Tetragonal Ta4Pt2CoNiCu4Al4 from first principles

Ta4Pt2CoNiCu4Al4 was built from Ti2PtNiCu2Al2 (P-4m2) by replacing Ti by Ta, then replacing 50% of the Ni by Co in an ordered pattern.

Method
We optimised the atoms and lattice with plane-wave r2SCAN in our DFT code, keeping the symmetry. For comparison we relaxed it with the hybrid HSE06 (our DFT code), PBEsol (our DFT code) and the hybrid HSEsol (our DFT code).

Computing times, on virtual CPUs of a shared AMD EPYC server
Method | k-points | One run
r2SCAN (our DFT code) | 6×6×6 | 3 min on 1 CPU
r2SCAN (VASP) | 6×6×6 | not given
PBEsol (our DFT code) | 6×6×6 | 2 min on 1 CPU
r2SCAN (our DFT code, second run) | 6×6×6 | 4 min on 2 CPUs
HSE06 (our DFT code) | 6×6×6 | 2.2 min on 12 CPUs
HSEsol (our DFT code) | 6×6×6 | 2.1 min on 12 CPUs
One run is the wall time to compute the 16-atom cell from scratch, at fixed geometry with those k-points, plus any analysis of its bands, orbitals and charges, which differs between methods.

The properties listed below are for a state with no moment on Co or Ni. HSE06 tends to make a metal's bands too wide and its moments too large, so a GGA is often nearer to measurement. HSEsol tends to make a metal's bands too wide and its moments too large, so a GGA is often nearer to measurement. HSEsol is HSE06's screened hybrid on PBEsol in place of PBE. The density of states is a broadened average over interpolated bands, and can be 20% or more from the value at the Fermi level itself.

Structure
data_Ta4Pt2CoNiCu4Al4
_symmetry_space_group_name_H-M 'I-42m'
_symmetry_Int_Tables_number 121
_cell_length_a 6.044
_cell_length_b 6.044
_cell_length_c 12.391
_cell_angle_alpha 90
_cell_angle_beta 90
_cell_angle_gamma 90
loop_
_atom_site_label
_atom_site_fract_x
_atom_site_fract_y
_atom_site_fract_z
Al1 0.249 0.249 0.3787
Ta1 0.2448 0.2448 0.1168
Co1 0 0 0
Ni1 0 0 0.5
Cu1 0 0.5 0
Cu2 0 0 0.256
Pt1 0 0.5 0.25

Properties
Property | Method and value
Formation energy (eV/atom) | r2SCAN gives −0.364, HSE06 gives −0.368, PBEsol gives −0.354
Volume per atom (Å³) | r2SCAN gives 14.15, HSE06 gives 14.17, PBEsol gives 14.01, HSEsol gives 13.87
Density of states within 0.4 eV of E_F (states/eV per atom) | r2SCAN gives 0.38, HSE06 gives 0.28, PBEsol gives 0.43, HSEsol gives 0.28

It has no band gap in r2SCAN. It has none in HSE06 or HSEsol either. The machine-learned potential SevenNet-l3i5 has no result, as it relaxes the crystal to another structure. The force field EAM has no result, as it relaxes the crystal to another structure.